Relaxed structures: CuGaW2O8

One point defect at a time was put into CuGaW2O8: W vacancy (6-fold site); Cu-on-W antisite (6-fold site); O interstitial. The perfect cell has 24 atoms. Its lattice was held, and the atoms relaxed.

A neutral W vacancy (6-fold site) in CuGaW2O8 (P2), 24-atom cell, spin-polarized, relaxed in PBE (VASP):
23
Lattice="-4.6048 0 -4.979 4.7317 0 -5.0039 -4.6683 -5.7282 0.0124" pbc="T T T"
O -3.499 -5.084 -9.174
O -1.095 -0.859 -8.385
Cu -2.29 -2.018 -7.5
O -3.234 -3.326 -6.631
O 1.285 -0.859 -6.59
O -1.14 -2.092 -5.864
O -5.648 -5.084 -5.775
O -1.04 -5.053 -5.848
W 0.032 -0.746 -5.255
Ga -6.939 -3.729 -4.973
Ga -2.271 -3.696 -4.985
W -4.573 -0.746 -4.716
O 1.315 -2.213 -4.207
O -3.501 -5.053 -4.123
O -3.401 -2.092 -4.107
O -0.813 -0.683 -3.473
O -5.831 -3.765 -3.306
O -1.307 -3.326 -3.339
W -4.637 -4.896 -2.483
Cu -2.252 -2.018 -2.471
O -3.442 -3.765 -1.661
O 0.876 -0.683 -1.519
O -1.251 -2.213 -0.785

A neutral Cu-on-W antisite (6-fold site) in CuGaW2O8 (P2), 24-atom cell, spin-polarized, relaxed in PBE (VASP):
24
Lattice="-4.6048 0 -4.979 4.7317 0 -5.0039 -4.6683 -5.7282 0.0124" pbc="T T T"
O -3.544 -5.071 -9.158
O -0.98 -0.654 -8.388
Cu -4.573 -4.742 -7.475
Cu -2.297 -2.002 -7.481
O -3.3 -3.437 -6.608
O 1.17 -0.654 -6.586
O -1.011 -5.078 -5.904
O -5.602 -5.071 -5.791
O -1.145 -2.141 -5.808
W 0.08 -0.966 -5.089
Ga -6.939 -3.881 -4.973
Ga -2.271 -3.814 -4.985
W -4.622 -0.966 -4.881
O 1.284 -2.15 -4.273
O -3.397 -2.141 -4.162
O -3.53 -5.078 -4.066
O -1.241 -3.437 -3.362
O -0.912 -0.605 -3.435
O -5.839 -3.65 -3.307
W -4.637 -4.792 -2.483
Cu -2.244 -2.002 -2.49
O -3.434 -3.65 -1.66
O 0.976 -0.605 -1.557
O -1.221 -2.15 -0.718

A neutral O interstitial in CuGaW2O8 (P2), 24-atom cell, relaxed in PBE (VASP):
25
Lattice="-4.6048 0 -4.979 4.7317 0 -5.0039 -4.6683 -5.7282 0.0124" pbc="T T T"
O -3.551 -5.091 -8.984
O -1.236 -3.668 -8.21
O -0.755 -0.668 -8.186
W -4.604 -4.63 -7.42
Cu -2.236 -1.338 -7.192
O -3.45 -3.455 -6.69
O 1.093 -0.499 -6.462
O -3.757 -0.588 -6.343
O -5.805 -5.056 -5.932
O -1.041 -5.032 -5.831
O -1.198 -2.064 -5.695
Ga -2.214 -3.668 -5.086
Ga -6.991 -3.852 -4.892
W 0.151 -0.969 -4.896
W -4.709 -1.077 -4.833
O -3.935 -4.54 -4.432
O 1.065 -2.441 -4.434
O -3.389 -2.133 -4.201
O -0.996 -0.614 -3.378
O 1.513 -0.226 -3.435
O -1.231 -3.627 -3.332
W -4.658 -4.769 -2.516
Cu -2.352 -1.872 -2.434
O -3.46 -3.664 -1.708
O -1.325 -2.208 -0.598
